Tetragonal Cs2NaBiF6 from first principles

The starting structure is that of CsCaF3 (Pm-3m), with Ca replaced by equal parts of Na and Bi in one ordered arrangement.

GPAW relaxed the cell in PBEsol, with GPAW's PBE PAW data sets, plane waves to 600 eV, Gaussian smearing of 0.02 eV. That geometry also served for the hybrid HSE06@PBE (GPAW). A copy was also relaxed with the machine-learned potential PET-MAD-S 1.6.

Computing times, on virtual CPUs of a shared server
Method | k-points | One run
PBEsol (GPAW) | 6×6×3 | 1.8 min on 2 CPUs
mBJ (VASP) | 6×6×3 | not given
HSE06@PBE (GPAW) | 3×3×2 | 83 s on 2 CPUs
PET-MAD-S 1.6 | n/a | under 1 s on 1 CPU
One run is the wall time to compute the 10-atom cell from scratch, at fixed geometry with those k-points, plus any analysis of its bands, orbitals and charges, which differs between methods.

Spin-orbit coupling is left out of the properties listed below, though the crystal holds Bi.

{"space_group": "P4/mmm (No. 123)", "abc_angstrom": [4.561, 4.561, 9.566], "angles": [90, 90, 90], "sites": [["F", "2h", 0.5, 0.5, 0.2309], ["F", "2f", 0, 0.5, 0], ["F", "2e", 0, 0.5, 0.5], ["Na", "1d", 0.5, 0.5, 0.5], ["Cs", "2g", 0, 0, 0.3062], ["Bi", "1c", 0.5, 0.5, 0]]}

Bi has 6 F at 2.21 to 2.28 Å.

Property | PBEsol | HSE06@PBE | PET-MAD-S 1.6
Band gap (eV) | 3.16 | 4.44 | n/a
Formation energy (eV/atom) | −2.595 | n/a | −2.820
Volume per atom (Å³) | 19.90 | n/a | 19.72
Bulk modulus (GPa) | n/a | n/a | 36
Highest TO phonon at Γ (cm⁻¹) | 421 | n/a | 441

In PBEsol the gap is direct; the valence edge is mainly F p and Bi s; the conduction edge is mainly Bi p.

At 0 K, PBEsol finds it unstable, with imaginary vibration at the zone centre (down to 66i cm⁻¹).